Ba3Zr3In2C2 (P-4m2)

This crystal was modelled from Sr3Hf3In2C2 (P-4m2; itself made from Y3InC by substitution) by replacing Hf by Zr, then replacing Sr by Ba.

Method
Structure relaxed by r2SCAN in the program VASP. Also run on that structure: revTPSS (VASP). Relaxed separately: PBEsol (VASP) and the machine-learned potential MACE-MPA-0.

Computing times, on virtual CPUs of a shared Intel Xeon server
Method | k-points | One run
r2SCAN (VASP) | 6×6×3 | not given
r2SCAN (GPAW) | 6×6×3 | 8.5 min on 8 CPUs
PBEsol (VASP) | 6×6×3 | not given
revTPSS (VASP) | 6×6×3 | not given
MACE-MPA-0 | n/a | under 1 s on 1 CPU
One run is the wall time to compute the 10-atom cell from scratch, at fixed geometry with those k-points, plus any analysis of its bands, orbitals and charges, which differs between methods.

A machine-learned potential finds that this structure, once disturbed, distorts and gains at least 103 meV per atom. The formation energy's elemental references include diamond-cubic C. The density of states is a broadened average over interpolated bands, and can be 20% or more from the value at the Fermi level itself.

Structure
The crystal is tetragonal (P-4m2). Its primitive cell in extended XYZ format, in Å:
10
Lattice="4.9237 0 0 0 4.9237 0 0 0 10.7209" pbc="T T T"
C 2.462 2.462 2.169
C 2.462 2.462 8.552
Ba 0 2.462 2.954
Ba 2.462 0 7.767
Ba 2.462 2.462 5.36
In 0 0 0
In 0 0 5.36
Zr 2.462 0 2.17
Zr 2.462 2.462 0
Zr 0 2.462 8.551

Properties
Formation energy (eV/atom): r2SCAN gives 0.001, PBEsol gives 0.071, MACE-MPA-0 gives 0.112
Volume per atom (Å³): r2SCAN gives 25.99, PBEsol gives 24.69, MACE-MPA-0 gives 26.76
Density of states at E_F (states/eV per atom): r2SCAN gives 0.50, PBEsol gives 0.56, revTPSS gives 0.57

It has no band gap in r2SCAN, and the states at the Fermi level are mainly Zr d.

Stability
At 0 K, MACE-MPA-0 finds it unstable, with imaginary vibration at the zone centre (down to 205i cm⁻¹).